Relaxed structures: TiPdGe

Films of TiPdGe with (11-20) faces were cut to different thicknesses. Each has the bulk's composition, and bare surfaces. Indices refer to the conventional cell of the ordered crystal (P-6m2). The in-plane lattice was held at the bulk's, and all atoms relaxed.

The (11-20) surface of TiPdGe (P-6m2), 4.3 Å film, relaxed in r2SCAN (VASP):
6
Lattice="2.9029 0 0 0 7.4181 0 0 0 15.1291" pbc="T T F"
Pd 1.451 1.396 6.361
Ge 1.451 5.991 6.364
Ti 0 3.74 6.945
Ti 0 0.031 8.184
Ge 1.451 2.282 8.765
Pd 1.451 5.105 8.768

The (11-20) surface of TiPdGe (P-6m2), 4.3 Å film, relaxed in PBEsol (Quantum ESPRESSO):
6
Lattice="2.8777 0 0 0 7.3737 0 0 0 15.1291" pbc="T T F"
Pd 1.439 1.377 6.39
Ge 1.439 5.978 6.358
Ti 0 3.706 6.916
Ti 0 0.019 8.213
Pd 1.439 5.063 8.739
Ge 1.439 2.291 8.771

The (11-20) surface of TiPdGe (P-6m2), 6.4 Å film, relaxed in r2SCAN (VASP):
9
Lattice="2.9029 0 0 0 7.4181 0 0 0 17.2582" pbc="T T F"
Ge 1.451 6.078 6.313
Pd 1.451 1.201 6.553
Ti 0 3.759 6.686
Ge 1.451 2.524 8.629
Pd 1.451 5.074 8.629
Ti 0 7.415 8.629
Ti 0 3.759 10.572
Pd 1.451 1.201 10.706
Ge 1.451 6.078 10.946

The (11-20) surface of TiPdGe (P-6m2), 6.4 Å film, relaxed in PBEsol (Quantum ESPRESSO):
9
Lattice="2.8777 0 0 0 7.3737 0 0 0 17.2582" pbc="T T F"
Ge 1.439 6.041 6.321
Pd 1.439 1.192 6.566
Ti 0 3.717 6.692
Ti 0 0.011 8.629
Ge 1.439 2.525 8.629
Pd 1.439 5.059 8.629
Ti 0 3.717 10.566
Pd 1.439 1.192 10.692
Ge 1.439 6.041 10.938

The (11-20) surface of TiPdGe (P-6m2), 8.5 Å film, relaxed in r2SCAN (VASP):
12
Lattice="2.9029 0 0 0 7.4181 0 0 0 19.3873" pbc="T T F"
Pd 1.451 1.244 6.449
Ge 1.451 6.065 6.386
Ti 0 3.76 6.676
Ti 0 7.41 8.477
Ge 1.451 2.503 8.591
Pd 1.451 4.98 8.718
Pd 1.451 1.271 10.669
Ge 1.451 6.212 10.796
Ti 0 3.701 10.911
Ti 0 0.051 12.711
Pd 1.451 4.953 12.938
Ge 1.451 2.356 13.001

The (11-20) surface of TiPdGe (P-6m2), 8.5 Å film, relaxed in PBEsol (Quantum ESPRESSO):
12
Lattice="2.8777 0 0 0 7.3737 0 0 0 19.3873" pbc="T T F"
Ge 1.439 6.026 6.397
Pd 1.439 1.228 6.478
Ti 0 3.713 6.68
Ti 0 0.004 8.496
Ge 1.439 2.501 8.605
Pd 1.439 4.963 8.712
Pd 1.439 1.276 10.676
Ge 1.439 6.188 10.783
Ti 0 3.691 10.891
Ti 0 0.026 12.707
Pd 1.439 4.915 12.909
Ge 1.439 2.339 12.99

The (11-20) surface of TiPdGe (P-6m2), 10.6 Å film, relaxed in r2SCAN (VASP):
15
Lattice="2.9029 0 0 0 7.4181 0 0 0 21.5164" pbc="T T F"
Ge 1.451 6.064 6.349
Pd 1.451 1.241 6.469
Ti 0 3.744 6.686
Ti 0 0 8.492
Ge 1.451 2.473 8.632
Pd 1.451 4.986 8.667
Pd 1.451 1.246 10.758
Ti 0 3.716 10.758
Ge 1.451 6.24 10.758
Pd 1.451 4.986 12.85
Ge 1.451 2.473 12.884
Ti 0 0 13.025
Ti 0 3.744 14.831
Pd 1.451 1.241 15.048
Ge 1.451 6.064 15.167

The (11-20) surface of TiPdGe (P-6m2), 10.6 Å film, relaxed in PBEsol (Quantum ESPRESSO):
15
Lattice="2.8777 0 0 0 7.3737 0 0 0 21.5164" pbc="T T F"
Ge 1.439 6.025 6.368
Pd 1.439 1.226 6.501
Ti 0 3.697 6.697
Ti 0 0.008 8.512
Ge 1.439 2.47 8.648
Pd 1.439 4.965 8.672
Pd 1.439 1.243 10.758
Ti 0 3.703 10.758
Ge 1.439 6.203 10.758
Pd 1.439 4.965 12.845
Ge 1.439 2.47 12.868
Ti 0 0.008 13.005
Ti 0 3.697 14.819
Pd 1.439 1.226 15.016
Ge 1.439 6.025 15.148
